Cubic TiV2Mn from first principles

TiV2Mn was built from TiV2Mo (Fm-3m) by replacing Mo by Mn.

r2SCAN: meta-GGA DFT (our DFT code), gave the structure
HSE06: hybrid DFT (our DFT code), relaxed for itself
PBEsol: plane-wave DFT (our DFT code), relaxed for itself

Computing times, on virtual CPUs of a shared AMD EPYC server
Method | k-points | One run
r2SCAN (our DFT code) | 11×11×11 | 20 s on 1 CPU
r2SCAN (VASP) | 11×11×11 | not given
PBEsol (our DFT code) | 11×11×11 | 13 s on 1 CPU
r2SCAN+SOC (VASP) | 11×11×11 | not given
LAK (VASP) | 11×11×11 | not given
MS0 (VASP) | 11×11×11 | not given
HISS (our DFT code) | 9×9×9 | 27 s on 4 CPUs
HSE06 (our DFT code) | 9×9×9 | 25 s on 4 CPUs
RPA@r2SCAN (VASP) | n/a | not given
One run is the wall time to compute the 4-atom cell from scratch, at fixed geometry with those k-points, plus any analysis of its bands, orbitals and charges, which differs between methods. The RPA's time for a cell covers about twenty starts of its program, on the primitive cell and several k-meshes, which count as one run.

The properties listed below are for a state with no moment on Mn. The formation energy's elemental references include antiferromagnetic fcc Mn. HSE06 tends to make a metal's bands too wide and its moments too large, so a GGA is often nearer to measurement. The density of states is a broadened average over interpolated bands, and can be 20% or more from the value at the Fermi level itself. A review of the runs doubts the volume per atom, bulk modulus, shear modulus, density of states and formation energy from r2SCAN (our DFT code), r2SCAN+SOC (VASP), LAK (VASP) and MS0 (VASP), as a missing or small moment may come from starting with too little spin, or none.

The crystal is cubic (Fm-3m). Its primitive cell in extended XYZ format, in Å:
4
Lattice="0 2.9634 2.9634 2.9634 0 2.9634 2.9634 2.9634 0" pbc="T T T"
Ti 0 0 0
V 1.482 1.482 1.482
V 4.445 4.445 4.445
Mn 2.963 2.963 2.963

Property | Method and value
Formation energy (eV/atom) | r2SCAN gives 0.064, HSE06 gives 0.475, PBEsol gives −0.069
Volume per atom (Å³) | r2SCAN gives 13.01, HSE06 gives 12.81, PBEsol gives 12.72
Bulk modulus (GPa) | r2SCAN gives 193, PBEsol gives 197
Density of states at E_F (states/eV per atom) | r2SCAN gives 1.40, HSE06 gives 1.15, PBEsol gives 1.39
Shear modulus (GPa) | r2SCAN gives 41, PBEsol gives 50
Debye temperature from elasticity (K) | r2SCAN gives 359, PBEsol gives 394

It has no band gap in r2SCAN, and the states at the Fermi level are mainly V d and Ti d. It has none in HISS or HSE06 either.

At 0 K, PBEsol finds no imaginary vibration at the zone centre, though the hybrid HISS in our DFT code finds it unstable against strain. In r2SCAN it is unstable against its elements. The RPA's numerical error is about 5 meV per atom in a crystal with a clear gap and 15 in one without, or at times three times that, so it doesn't resolve smaller differences. Its formation energies count from magnetic elements whose own energies can be 0.1 to 0.2 eV per atom off. In RPA@r2SCAN (VASP), at the r2SCAN geometry, this crystal's formation energy from the elements is −0.037 eV/atom.